Relaxed structures from a DFT study of Ge on C's site in C (Fd-3m)

They can include metastable forms and reference structures, such as a clean host or a free molecule. Learned potentials proposed many of the starting structures, and made any amorphous part.

A periodic cell (C127Ge), relaxed in HSE06:
128
Lattice="7.1195 -7.1195 0 7.1195 0 7.1195 0 -7.1195 7.1195" pbc="T T T"
C 4.874 -3.983 1.332
C 3.136 -2.245 1.332
C 6.545 -5.655 1.463
C 1.465 -0.575 1.465
C 3.996 -4.892 2.226
C 2.226 -3.122 2.226
C 7.58 -8.49 2.26
C 5.747 -6.658 2.26
C 6.676 -7.563 3.122
C 4.874 -5.787 3.135
C 8.453 -5.785 3.122
C 3.114 -4.005 3.113
C 6.677 -3.983 3.135
C 1.333 -2.245 3.135
C 4.896 -2.223 3.113
C 3.136 -0.442 3.135
C 7.566 -10.234 4.004
C 5.784 -8.454 4.006
C 9.345 -8.456 4.011
C 4.003 -6.671 4.003
C 7.563 -6.674 4.009
C 2.226 -4.892 3.996
C 5.781 -4.892 4.011
C 4.003 -3.114 4.004
C 6.676 -9.343 4.894
C 4.896 -7.564 4.895
C 8.455 -7.564 4.897
C 3.136 -5.786 4.873
C 6.675 -5.784 4.897
C 10.234 -5.785 4.895
C 1.333 -3.984 4.873
C 4.896 -4.005 4.895
C 8.454 -4.005 4.895
C 3.114 -2.223 4.895
C 6.677 -2.245 4.873
C 4.874 -0.442 4.873
C 7.58 -11.978 5.747
C 2.26 -6.657 5.747
C 5.783 -10.232 5.784
C 9.345 -10.226 5.781
C 4.006 -8.454 5.784
C 7.563 -8.453 5.785
C 11.115 -8.456 5.781
C 5.784 -6.674 5.785
C 9.342 -6.674 5.785
C 4.011 -4.892 5.781
C 7.563 -4.895 5.785
C 5.781 -3.122 5.782
C 1.465 -5.654 6.543
C 6.546 -0.573 6.545
C 6.676 -11.116 6.675
C 4.896 -9.343 6.674
C 8.455 -9.34 6.673
C 3.123 -7.563 6.675
C 6.675 -7.564 6.674
C 10.231 -7.564 6.673
C 4.899 -5.784 6.673
C 8.454 -5.785 6.674
C 12.006 -5.785 6.675
C 3.136 -3.983 6.676
C 6.675 -4.008 6.673
C 10.234 -4.005 6.674
C 4.874 -2.245 6.676
C 8.454 -2.233 6.675
C 9.38 -11.977 7.546
C 12.866 -8.49 7.547
Ge 7.565 -13.793 7.564
C 5.746 -11.977 7.58
C 4.003 -10.234 7.566
C 7.563 -10.228 7.564
C 11.123 -10.233 7.561
C 2.26 -8.491 7.581
C 5.785 -8.453 7.563
C 9.342 -8.453 7.564
C 4.009 -6.674 7.564
C 7.563 -6.674 7.564
C 11.117 -6.674 7.564
C 5.784 -4.895 7.564
C 9.342 -4.895 7.563
C 7.563 -3.12 7.564
C 8.454 -11.115 8.452
C 6.675 -9.34 8.454
C 10.234 -9.343 8.453
C 4.899 -7.564 8.454
C 8.454 -7.564 8.453
C 12.006 -7.563 8.452
C 3.123 -5.785 8.452
C 6.675 -5.785 8.453
C 10.231 -5.784 8.454
C 4.896 -4.005 8.453
C 8.455 -4.008 8.454
C 6.676 -2.232 8.452
C 11.125 -12.014 9.343
C 5.781 -10.226 9.346
C 9.343 -10.232 9.343
C 12.903 -10.236 9.343
C 4.011 -8.456 9.346
C 7.563 -8.453 9.342
C 11.12 -8.454 9.343
C 5.784 -6.674 9.342
C 9.342 -6.674 9.342
C 7.563 -4.895 9.342
C 9.379 -13.811 9.38
C 7.546 -11.976 9.381
C 10.234 -11.124 10.233
C 8.454 -9.343 10.232
C 12.015 -9.343 10.233
C 6.675 -7.564 10.23
C 10.234 -7.563 10.233
C 4.896 -5.784 10.233
C 8.455 -5.784 10.23
C 6.676 -4.005 10.233
C 11.123 -13.796 11.124
C 9.343 -12.014 11.126
C 12.903 -12.014 11.121
C 7.561 -10.234 11.123
C 11.123 -10.234 11.123
C 5.781 -8.456 11.116
C 9.343 -8.454 11.121
C 7.563 -6.674 11.118
C 12.015 -11.124 12.014
C 10.234 -9.343 12.014
C 8.453 -7.563 12.005
C 6.676 -5.785 12.005
C 12.866 -13.81 12.867
C 11.121 -12.014 12.903
C 9.343 -10.236 12.903
C 7.546 -8.491 12.866

A periodic cell (C127Ge, charge +1, net moment 1 μB), relaxed in DD-RSH-CAM:
128
Lattice="7.1195 -7.1195 0 7.1195 0 7.1195 0 -7.1195 7.1195" pbc="T T T"
C 4.867 -3.98 1.333
C 3.133 -2.243 1.332
C 6.529 -5.651 1.465
C 1.461 -0.576 1.467
C 3.996 -4.891 2.225
C 2.227 -3.121 2.225
C 7.581 -8.49 2.261
C 5.749 -6.658 2.259
C 6.673 -7.562 3.123
C 4.868 -5.783 3.135
C 8.452 -5.786 3.122
C 3.109 -4.003 3.112
C 6.668 -3.983 3.133
C 1.329 -2.245 3.135
C 4.892 -2.222 3.112
C 3.133 -0.442 3.134
C 7.567 -10.232 4.003
C 5.784 -8.453 4.005
C 9.346 -8.455 4.011
C 4.004 -6.671 4.002
C 7.564 -6.673 4.009
C 2.227 -4.89 3.995
C 5.783 -4.892 4.01
C 4.005 -3.113 4.003
C 6.672 -9.342 4.894
C 4.893 -7.562 4.894
C 8.452 -7.563 4.897
C 3.133 -5.784 4.872
C 6.672 -5.783 4.897
C 10.23 -5.783 4.894
C 1.329 -3.981 4.871
C 4.892 -4.004 4.894
C 8.452 -4.004 4.894
C 3.109 -2.223 4.894
C 6.668 -2.242 4.874
C 4.868 -0.443 4.871
C 7.581 -11.975 5.745
C 2.264 -6.655 5.745
C 5.784 -10.231 5.783
C 9.346 -10.225 5.78
C 4.007 -8.452 5.783
C 7.563 -8.452 5.784
C 11.116 -8.455 5.78
C 5.785 -6.673 5.784
C 9.342 -6.673 5.784
C 4.013 -4.89 5.781
C 7.564 -4.894 5.785
C 5.783 -3.12 5.782
C 1.461 -5.65 6.539
C 6.53 -0.574 6.542
C 6.673 -11.114 6.674
C 4.893 -9.341 6.673
C 8.452 -9.339 6.672
C 3.122 -7.56 6.675
C 6.673 -7.562 6.673
C 10.226 -7.563 6.673
C 4.897 -5.782 6.673
C 8.451 -5.784 6.673
C 11.999 -5.784 6.674
C 3.133 -3.982 6.674
C 6.672 -4.007 6.673
C 10.23 -4.003 6.673
C 4.868 -2.245 6.673
C 8.451 -2.232 6.676
C 9.383 -11.975 7.545
C 12.868 -8.488 7.548
Ge 7.572 -13.793 7.562
C 5.748 -11.977 7.577
C 4.004 -10.233 7.564
C 7.564 -10.227 7.562
C 11.124 -10.232 7.561
C 2.264 -8.49 7.58
C 5.786 -8.452 7.562
C 9.342 -8.452 7.563
C 4.011 -6.672 7.563
C 7.564 -6.673 7.563
C 11.117 -6.673 7.563
C 5.785 -4.894 7.564
C 9.342 -4.894 7.562
C 7.564 -3.119 7.564
C 8.452 -11.114 8.45
C 6.673 -9.339 8.453
C 10.23 -9.342 8.452
C 4.897 -7.563 8.453
C 8.451 -7.562 8.452
C 11.999 -7.562 8.452
C 3.122 -5.784 8.451
C 6.673 -5.784 8.452
C 10.226 -5.782 8.453
C 4.893 -4.004 8.452
C 8.452 -4.007 8.453
C 6.673 -2.232 8.452
C 11.127 -12.013 9.343
C 5.783 -10.225 9.344
C 9.344 -10.23 9.343
C 12.903 -10.235 9.343
C 4.013 -8.455 9.345
C 7.564 -8.451 9.341
C 11.12 -8.453 9.344
C 5.785 -6.672 9.342
C 9.342 -6.673 9.342
C 7.563 -4.894 9.341
C 9.383 -13.81 9.38
C 7.557 -11.982 9.374
C 10.232 -11.123 10.232
C 8.452 -9.341 10.231
C 12.012 -9.342 10.232
C 6.672 -7.563 10.229
C 10.23 -7.562 10.232
C 4.893 -5.783 10.232
C 8.451 -5.782 10.229
C 6.672 -4.004 10.232
C 11.124 -13.794 11.123
C 9.344 -12.013 11.124
C 12.903 -12.012 11.12
C 7.568 -10.232 11.123
C 11.123 -10.232 11.123
C 5.783 -8.453 11.115
C 9.344 -8.452 11.121
C 7.564 -6.672 11.116
C 12.012 -11.123 12.013
C 10.232 -9.342 12.013
C 8.451 -7.559 12.003
C 6.673 -5.784 12.003
C 12.869 -13.807 12.867
C 11.12 -12.012 12.902
C 9.344 -10.234 12.902
C 7.557 -8.483 12.872

A periodic cell (C127Ge), relaxed in DD-RSH-CAM:
128
Lattice="7.1195 -7.1195 0 7.1195 0 7.1195 0 -7.1195 7.1195" pbc="T T T"
C 4.874 -3.983 1.331
C 3.136 -2.245 1.331
C 6.545 -5.655 1.463
C 1.466 -0.575 1.465
C 3.996 -4.892 2.226
C 2.225 -3.122 2.226
C 7.58 -8.49 2.26
C 5.747 -6.657 2.26
C 6.676 -7.563 3.122
C 4.874 -5.787 3.135
C 8.453 -5.786 3.122
C 3.114 -4.005 3.113
C 6.678 -3.983 3.135
C 1.333 -2.245 3.135
C 4.896 -2.223 3.113
C 3.136 -0.442 3.135
C 7.566 -10.234 4.004
C 5.783 -8.454 4.006
C 9.345 -8.456 4.011
C 4.003 -6.671 4.003
C 7.563 -6.674 4.01
C 2.225 -4.892 3.996
C 5.781 -4.892 4.011
C 4.003 -3.114 4.004
C 6.676 -9.343 4.894
C 4.896 -7.564 4.895
C 8.455 -7.564 4.897
C 3.136 -5.787 4.873
C 6.675 -5.784 4.897
C 10.234 -5.785 4.895
C 1.333 -3.983 4.873
C 4.896 -4.005 4.895
C 8.455 -4.005 4.895
C 3.114 -2.223 4.895
C 6.678 -2.245 4.873
C 4.874 -0.442 4.873
C 7.58 -11.978 5.747
C 2.26 -6.656 5.747
C 5.783 -10.232 5.784
C 9.345 -10.226 5.781
C 4.005 -8.454 5.784
C 7.563 -8.453 5.785
C 11.115 -8.456 5.782
C 5.784 -6.674 5.785
C 9.342 -6.674 5.785
C 4.011 -4.892 5.781
C 7.563 -4.896 5.785
C 5.781 -3.122 5.782
C 1.466 -5.653 6.542
C 6.545 -0.573 6.544
C 6.676 -11.116 6.675
C 4.896 -9.343 6.674
C 8.455 -9.34 6.673
C 3.124 -7.562 6.675
C 6.675 -7.564 6.674
C 10.231 -7.564 6.673
C 4.899 -5.784 6.673
C 8.454 -5.785 6.674
C 12.006 -5.785 6.675
C 3.136 -3.983 6.676
C 6.675 -4.008 6.673
C 10.234 -4.005 6.674
C 4.874 -2.245 6.677
C 8.453 -2.233 6.675
C 9.38 -11.977 7.545
C 12.866 -8.49 7.547
Ge 7.565 -13.793 7.564
C 5.746 -11.977 7.58
C 4.003 -10.234 7.567
C 7.563 -10.228 7.564
C 11.123 -10.233 7.56
C 2.26 -8.491 7.582
C 5.784 -8.453 7.563
C 9.342 -8.453 7.564
C 4.009 -6.674 7.564
C 7.563 -6.674 7.564
C 11.117 -6.674 7.564
C 5.784 -4.895 7.564
C 9.342 -4.896 7.563
C 7.563 -3.12 7.564
C 8.453 -11.115 8.452
C 6.675 -9.34 8.454
C 10.234 -9.343 8.453
C 4.899 -7.564 8.454
C 8.454 -7.563 8.453
C 12.006 -7.563 8.452
C 3.124 -5.785 8.452
C 6.675 -5.785 8.453
C 10.231 -5.784 8.454
C 4.896 -4.005 8.453
C 8.455 -4.008 8.454
C 6.676 -2.232 8.452
C 11.125 -12.014 9.343
C 5.781 -10.226 9.345
C 9.343 -10.231 9.343
C 12.903 -10.236 9.343
C 4.011 -8.456 9.346
C 7.563 -8.453 9.342
C 11.12 -8.454 9.343
C 5.784 -6.674 9.342
C 9.342 -6.674 9.342
C 7.563 -4.895 9.342
C 9.379 -13.812 9.38
C 7.545 -11.976 9.381
C 10.234 -11.124 10.233
C 8.455 -9.343 10.232
C 12.015 -9.343 10.233
C 6.675 -7.564 10.23
C 10.234 -7.563 10.233
C 4.896 -5.785 10.233
C 8.455 -5.784 10.23
C 6.676 -4.005 10.233
C 11.123 -13.797 11.124
C 9.343 -12.014 11.126
C 12.903 -12.014 11.121
C 7.56 -10.234 11.123
C 11.123 -10.234 11.123
C 5.781 -8.456 11.116
C 9.343 -8.454 11.121
C 7.563 -6.674 11.117
C 12.015 -11.124 12.014
C 10.234 -9.343 12.014
C 8.453 -7.562 12.005
C 6.676 -5.785 12.005
C 12.866 -13.81 12.867
C 11.12 -12.014 12.903
C 9.343 -10.236 12.903
C 7.545 -8.491 12.866
